Relaxed structures: MgCd3Ga5

Shear strain was applied to MgCd3Ga5 between [100] and [001]. The strain is the decrease of the right angle between them, in hundredths of a radian. Indices refer to the conventional cell of the ordered crystal (Fmm2). On the tetragonal axes of the simpler crystal in which Ga and Cd aren't told apart, [001] is of the type <110> and [100] is of the type <001>. Only the atoms relaxed in the strained cells.

MgCd3Ga5 (Fmm2), relaxed in r2SCAN:
{"group": "Fmm2", "cell": {"a": 4.249, "b": 12.967, "c": 12.728}, "sites": [["Cd", "4a", 0, 0, 0.6738], ["Cd", "8c", 0, 0.1689, 0.8335], ["Ga", "4a", 0, 0, 0.3392], ["Ga", "8c", 0, 0.1636, 0.5021], ["Ga", "8c", 0, 0.1718, 0.1569], ["Mg", "4a", 0, 0, 0.0019]]}

MgCd3Ga5 (Fmm2), +1.2% shear strain between [100] and [001], relaxed in r2SCAN:
{"group": "Cm", "cell": {"a": 4.249, "b": 12.962, "c": 6.685, "beta": 107.84}, "sites": [["Cd", "2a", 0.3291, 0, 0.6525], ["Cd", "4b", 0.1638, 0.1689, 0.3329], ["Ga", "2a", 0.1598, 0.5, 0.3216], ["Ga", "4b", 0.345, 0.3282, 0.6861], ["Ga", "4b", 0.4977, 0.1637, 0.9958], ["Mg", "2a", 0.4983, 0.5, 0.9963]]}

MgCd3Ga5 (Fmm2), +1.2% shear strain between [100] and [001], relaxed in PBEsol:
{"group": "Cm", "cell": {"a": 4.226, "b": 12.771, "c": 6.697, "beta": 107.71}, "sites": [["Cd", "2a", 0.3322, 0, 0.6611], ["Cd", "4b", 0.1658, 0.1675, 0.3339], ["Ga", "2a", 0.1629, 0.5, 0.3269], ["Ga", "4b", 0.3394, 0.3303, 0.6768], ["Ga", "4b", 0.4978, 0.1674, 0.9959], ["Mg", "2a", 0.499, 0.5, 0.9985]]}

MgCd3Ga5 (Fmm2), +1.2% shear strain between [100] and [001], relaxed in HSE06:
{"group": "Cm", "cell": {"a": 4.293, "b": 12.989, "c": 6.785, "beta": 107.75}, "sites": [["Cd", "2a", 0.1683, 0.5, 0.3403], ["Cd", "4b", 0.3347, 0.3323, 0.6663], ["Ga", "2a", 0.3386, 0, 0.6758], ["Ga", "4b", 0.0024, 0.3335, 0.0045], ["Ga", "4b", 0.1589, 0.1702, 0.3201], ["Mg", "2a", 0.0012, 0, 0.002]]}

MgCd3Ga5 (Fmm2), +2.4% shear strain between [100] and [001], relaxed in r2SCAN:
{"group": "Cm", "cell": {"a": 4.249, "b": 12.962, "c": 6.662, "beta": 107.22}, "sites": [["Cd", "2a", 0.1684, 0.5, 0.3478], ["Cd", "4b", 0.339, 0.331, 0.6672], ["Ga", "2a", 0.3414, 0, 0.6788], ["Ga", "4b", 0.0024, 0.3365, 0.0041], ["Ga", "4b", 0.1529, 0.1719, 0.3135], ["Mg", "2a", 0.0017, 0, 0.004]]}

MgCd3Ga5 (Fmm2), +2.4% shear strain between [100] and [001], relaxed in PBEsol:
{"group": "Cm", "cell": {"a": 4.227, "b": 12.771, "c": 6.673, "beta": 107.08}, "sites": [["Cd", "2a", 0.3338, 0, 0.661], ["Cd", "4b", 0.1646, 0.1675, 0.3339], ["Ga", "2a", 0.1624, 0.5, 0.3269], ["Ga", "4b", 0.3405, 0.3303, 0.6772], ["Ga", "4b", 0.4975, 0.1673, 0.9958], ["Mg", "2a", 0.4987, 0.5, 0.9985]]}

MgCd3Ga5 (Fmm2), +2.4% shear strain between [100] and [001], relaxed in HSE06:
{"group": "Cm", "cell": {"a": 4.293, "b": 12.989, "c": 6.761, "beta": 107.13}, "sites": [["Cd", "2a", 0.1666, 0.5, 0.3405], ["Cd", "4b", 0.3361, 0.3322, 0.6664], ["Ga", "2a", 0.3393, 0, 0.6759], ["Ga", "4b", 0.0026, 0.3336, 0.0046], ["Ga", "4b", 0.1576, 0.1702, 0.3198], ["Mg", "2a", 0.0015, 0, 0.0021]]}

MgCd3Ga5 (Fmm2), +3.6% shear strain between [100] and [001], relaxed in r2SCAN:
{"group": "Cm", "cell": {"a": 4.249, "b": 12.962, "c": 6.638, "beta": 106.59}, "sites": [["Cd", "2a", 0.3341, 0, 0.6516], ["Cd", "4b", 0.158, 0.169, 0.3326], ["Ga", "2a", 0.157, 0.5, 0.3205], ["Ga", "4b", 0.3497, 0.3279, 0.6875], ["Ga", "4b", 0.4976, 0.1632, 0.996], ["Mg", "2a", 0.4981, 0.5, 0.9956]]}

MgCd3Ga5 (Fmm2), +3.6% shear strain between [100] and [001], relaxed in PBEsol:
{"group": "Cm", "cell": {"a": 4.227, "b": 12.771, "c": 6.649, "beta": 106.46}, "sites": [["Cd", "2a", 0.1647, 0.5, 0.3391], ["Cd", "4b", 0.3365, 0.3324, 0.6662], ["Ga", "2a", 0.3382, 0, 0.6732], ["Ga", "4b", 0.0026, 0.3327, 0.0043], ["Ga", "4b", 0.1587, 0.1697, 0.3225], ["Mg", "2a", 0.0016, 0, 0.0016]]}

MgCd3Ga5 (Fmm2), +3.6% shear strain between [100] and [001], relaxed in HSE06:
{"group": "Cm", "cell": {"a": 4.293, "b": 12.989, "c": 6.737, "beta": 106.51}, "sites": [["Cd", "2a", 0.165, 0.5, 0.3407], ["Cd", "4b", 0.3374, 0.3322, 0.6665], ["Ga", "2a", 0.3401, 0, 0.6761], ["Ga", "4b", 0.0026, 0.3337, 0.0047], ["Ga", "4b", 0.1565, 0.1702, 0.3193], ["Mg", "2a", 0.0018, 0, 0.0021]]}
